Relaxed structures: BaAgZn2

In BaAgZn2, every Zn atom was replaced by Al or Cu. Each began in the structure of BaAgZn2, and the atoms and the lattice relaxed within its symmetry.

BaAgZn2 (R-3m), relaxed in PBEsol (GPAW):
{"group": "R-3m", "cell": {"a": 4.489, "c": 16.985}, "sites": [["Ag", "3b", 0, 0, 0.5], ["Ba", "3a", 0, 0, 0], ["Zn", "6c", 0, 0, 0.1932]]}

BaAgZn2 (R-3m), relaxed in LDA+SOC (our DFT code):
{"group": "R-3m", "cell": {"a": 4.421, "c": 16.655}, "sites": [["Ag", "3b", 0, 0, 0.5], ["Ba", "3a", 0, 0, 0], ["Zn", "6c", 0, 0, 0.1937]]}

BaAgZn2 (R-3m), relaxed in r2SCAN+SOC (our DFT code):
{"group": "R-3m", "cell": {"a": 4.527, "c": 17.334}, "sites": [["Ag", "3b", 0, 0, 0.5], ["Ba", "3a", 0, 0, 0], ["Zn", "6c", 0, 0, 0.1922]]}

BaAgZn2 (R-3m), relaxed in HSE06 (our DFT code):
{"group": "R-3m", "cell": {"a": 4.617, "c": 17.291}, "sites": [["Ag", "3b", 0, 0, 0.5], ["Ba", "3a", 0, 0, 0], ["Zn", "6c", 0, 0, 0.1918]]}

BaAgZn2 (R-3m), relaxed in HISS (our DFT code):
{"group": "R-3m", "cell": {"a": 4.609, "c": 17.329}, "sites": [["Ag", "3b", 0, 0, 0.5], ["Ba", "3a", 0, 0, 0], ["Zn", "6c", 0, 0, 0.1906]]}

BaAgZn2 (R-3m), relaxed in vdW-DF-C09 (SIESTA):
{"group": "R-3m", "cell": {"a": 4.497, "c": 16.68}, "sites": [["Ag", "3b", 0, 0, 0.5], ["Ba", "3a", 0, 0, 0], ["Zn", "6c", 0, 0, 0.1953]]}

BaAgAl2 (R-3m), relaxed in PBEsol (GPAW):
{"group": "R-3m", "cell": {"a": 4.44, "c": 18.309}, "sites": [["Ag", "3b", 0, 0, 0.5], ["Al", "6c", 0, 0, 0.1999], ["Ba", "3a", 0, 0, 0]]}

BaAgAl2 (R-3m), relaxed in LDA+SOC (our DFT code):
{"group": "R-3m", "cell": {"a": 4.378, "c": 18.078}, "sites": [["Ag", "3b", 0, 0, 0.5], ["Al", "6c", 0, 0, 0.2005], ["Ba", "3a", 0, 0, 0]]}

BaAgAl2 (R-3m), relaxed in r2SCAN+SOC (our DFT code):
{"group": "R-3m", "cell": {"a": 4.478, "c": 18.682}, "sites": [["Ag", "3b", 0, 0, 0.5], ["Al", "6c", 0, 0, 0.1982], ["Ba", "3a", 0, 0, 0]]}

BaAgAl2 (R-3m), relaxed in MS-PBEl (VASP):
{"group": "R-3m", "cell": {"a": 4.487, "c": 18.761}, "sites": [["Ag", "3b", 0, 0, 0.5], ["Al", "6c", 0, 0, 0.1993], ["Ba", "3a", 0, 0, 0]]}

BaAgAl2 (R-3m), relaxed in HSE06 (our DFT code):
{"group": "R-3m", "cell": {"a": 4.505, "c": 18.647}, "sites": [["Ag", "3b", 0, 0, 0.5], ["Al", "6c", 0, 0, 0.1981], ["Ba", "3a", 0, 0, 0]]}

BaAgAl2 (R-3m), relaxed in HISS (our DFT code):
{"group": "R-3m", "cell": {"a": 4.505, "c": 18.672}, "sites": [["Ag", "3b", 0, 0, 0.5], ["Al", "6c", 0, 0, 0.1975], ["Ba", "3a", 0, 0, 0]]}

BaAgAl2 (R-3m), relaxed in vdW-DF-C09 (SIESTA):
{"group": "R-3m", "cell": {"a": 4.475, "c": 18.075}, "sites": [["Ag", "3b", 0, 0, 0.5], ["Al", "6c", 0, 0, 0.2024], ["Ba", "3a", 0, 0, 0]]}

BaAgCu2 (R-3m), relaxed in PBEsol (GPAW):
{"group": "R-3m", "cell": {"a": 4.427, "c": 16.138}, "sites": [["Ag", "3b", 0, 0, 0.5], ["Ba", "3a", 0, 0, 0], ["Cu", "6c", 0, 0, 0.1894]]}

BaAgCu2 (R-3m), relaxed in LDA+SOC (our DFT code):
{"group": "R-3m", "cell": {"a": 4.356, "c": 15.808}, "sites": [["Ag", "3b", 0, 0, 0.5], ["Ba", "3a", 0, 0, 0], ["Cu", "6c", 0, 0, 0.1888]]}

BaAgCu2 (R-3m), relaxed in r2SCAN+SOC (our DFT code):
{"group": "R-3m", "cell": {"a": 4.457, "c": 16.355}, "sites": [["Ag", "3b", 0, 0, 0.5], ["Ba", "3a", 0, 0, 0], ["Cu", "6c", 0, 0, 0.1885]]}

BaAgCu2 (R-3m), relaxed in MS-PBEl (VASP):
{"group": "R-3m", "cell": {"a": 4.461, "c": 16.431}, "sites": [["Ag", "3b", 0, 0, 0.5], ["Ba", "3a", 0, 0, 0], ["Cu", "6c", 0, 0, 0.1875]]}

BaAgCu2 (R-3m), relaxed in HSE06 (our DFT code):
{"group": "R-3m", "cell": {"a": 4.538, "c": 16.415}, "sites": [["Ag", "3b", 0, 0, 0.5], ["Ba", "3a", 0, 0, 0], ["Cu", "6c", 0, 0, 0.1897]]}

BaAgCu2 (R-3m), relaxed in HISS (our DFT code):
{"group": "R-3m", "cell": {"a": 4.547, "c": 16.42}, "sites": [["Ag", "3b", 0, 0, 0.5], ["Ba", "3a", 0, 0, 0], ["Cu", "6c", 0, 0, 0.1895]]}

BaAgCu2 (R-3m), relaxed in vdW-DF-C09 (SIESTA):
{"group": "R-3m", "cell": {"a": 4.425, "c": 16.056}, "sites": [["Ag", "3b", 0, 0, 0.5], ["Ba", "3a", 0, 0, 0], ["Cu", "6c", 0, 0, 0.1922]]}

BaAgAl2 (R-3m), held on the lattice of BaAgZn2, relaxed in r2SCAN (our DFT code):
{"group": "R-3m", "cell": {"a": 4.529, "c": 17.334}, "sites": [["Ag", "3b", 0, 0, 0.5], ["Al", "6c", 0, 0, 0.1996], ["Ba", "3a", 0, 0, 0]]}

BaAgAl2 (R-3m), held on the lattice of BaAgZn2, relaxed in PBEsol (GPAW):
{"group": "R-3m", "cell": {"a": 4.489, "c": 16.986}, "sites": [["Ag", "3b", 0, 0, 0.5], ["Al", "6c", 0, 0, 0.2013], ["Ba", "3a", 0, 0, 0]]}

BaAgAl2 (R-3m), held on the lattice of BaAgZn2, relaxed in LDA+SOC (our DFT code):
{"group": "R-3m", "cell": {"a": 4.421, "c": 16.654}, "sites": [["Ag", "3b", 0, 0, 0.5], ["Al", "6c", 0, 0, 0.2021], ["Ba", "3a", 0, 0, 0]]}

BaAgAl2 (R-3m), held on the lattice of BaAgZn2, relaxed in r2SCAN+SOC (our DFT code):
{"group": "R-3m", "cell": {"a": 4.527, "c": 17.334}, "sites": [["Ag", "3b", 0, 0, 0.5], ["Al", "6c", 0, 0, 0.1995], ["Ba", "3a", 0, 0, 0]]}

BaAgAl2 (R-3m), held on the lattice of BaAgZn2, relaxed in MS-PBEl (VASP):
{"group": "R-3m", "cell": {"a": 4.546, "c": 17.444}, "sites": [["Ag", "3b", 0, 0, 0.5], ["Al", "6c", 0, 0, 0.2], ["Ba", "3a", 0, 0, 0]]}

BaAgAl2 (R-3m), held on the lattice of BaAgZn2, relaxed in HSE06 (our DFT code):
{"group": "R-3m", "cell": {"a": 4.617, "c": 17.296}, "sites": [["Ag", "3b", 0, 0, 0.5], ["Al", "6c", 0, 0, 0.2007], ["Ba", "3a", 0, 0, 0]]}

BaAgAl2 (R-3m), held on the lattice of BaAgZn2, relaxed in HISS (our DFT code):
{"group": "R-3m", "cell": {"a": 4.608, "c": 17.334}, "sites": [["Ag", "3b", 0, 0, 0.5], ["Al", "6c", 0, 0, 0.2], ["Ba", "3a", 0, 0, 0]]}

BaAgAl2 (R-3m), held on the lattice of BaAgZn2, relaxed in vdW-DF-C09 (SIESTA):
{"group": "R-3m", "cell": {"a": 4.496, "c": 16.69}, "sites": [["Ag", "3b", 0, 0, 0.5], ["Al", "6c", 0, 0, 0.2041], ["Ba", "3a", 0, 0, 0]]}
